Crystal record: Ba2Mg3Ag (R-3m)

The starting structure is a calculated one from the Alexandria database (agm005842609).

How was it computed?
We optimised the atoms and lattice with plane-wave r2SCAN in our DFT code, keeping the symmetry. For comparison we relaxed it with PBEsol (our DFT code).

Computing times, on virtual CPUs of a shared AMD EPYC server
Method | k-points | One run
r2SCAN (our DFT code) | 8×8×8 | 86 s on 1 CPU
PBEsol (our DFT code) | 8×8×8 | 50 s on 1 CPU
TPSS (VASP) | 8×8×8 | not given
HSE06 (our DFT code) | 7×7×7 | 35 s on 8 CPUs
HSE03+SOC (our DFT code) | 7×7×7 | 2.1 min on 16 CPUs
One run is the wall time to compute the 6-atom cell from scratch, at fixed geometry with those k-points, plus any analysis of its bands, orbitals and charges, which differs between methods.

The plasma energy is the unscreened one, from the bands' slopes on the Fermi surface, which was sampled on a fine grid of its own, and not on the k-mesh. It is not the plasmon's energy, which is shifted by transitions between bands. Among metals that have been measured, Drude fits to optical data mostly come within 10% of such values for simple and noble metals. They are up to about 40% lower for transition metals and their compounds, and lower still for strongly correlated ones. The mean over directions is a root mean square. The product ρλ of resistivity and mean free path follows from the Fermi surface alone, which was sampled on a fine grid of its own, and not on the k-mesh. It assumes one mean free path λ for all electrons, and gives neither ρ nor λ by itself. The smaller it is, the less resistivity a thin film's or wire's surfaces add. As a guide to real films it is rough: among metals that have been measured, fits to resistivity against thickness match it for some, and are larger for most, at times tenfold. The mean over directions is a harmonic one.

What does the calculation predict?
Property | Method and value
Formation energy (eV/atom) | r2SCAN gives −0.092, PBEsol gives −0.111
Volume per atom (Å³) | r2SCAN gives 31.72, PBEsol gives 30.14
Drude plasma energy (mean over directions), in eV | r2SCAN gives 3.19, PBEsol gives 3.25
Resistivity times mean free path, ρλ (mean over directions), in 10⁻¹⁶ Ω m² | r2SCAN gives 21.0, PBEsol gives 17.5

It has no band gap in r2SCAN. It has none in HSE06 or HSE03+SOC either.

What is known of its stability?
At 0 K, PBEsol finds an imaginary vibration in a supercell of 48 atoms, which may only come from too few k-points.

Where are the atoms?
Trigonal, R-3m (No. 166, hexagonal axes), with a = 6.361 Å, c = 16.290 Å
Mg 9d (0, 1/2, 1/2)
Ag 3a (0, 0, 0)
Ba 6c (0, 0, 0.3729)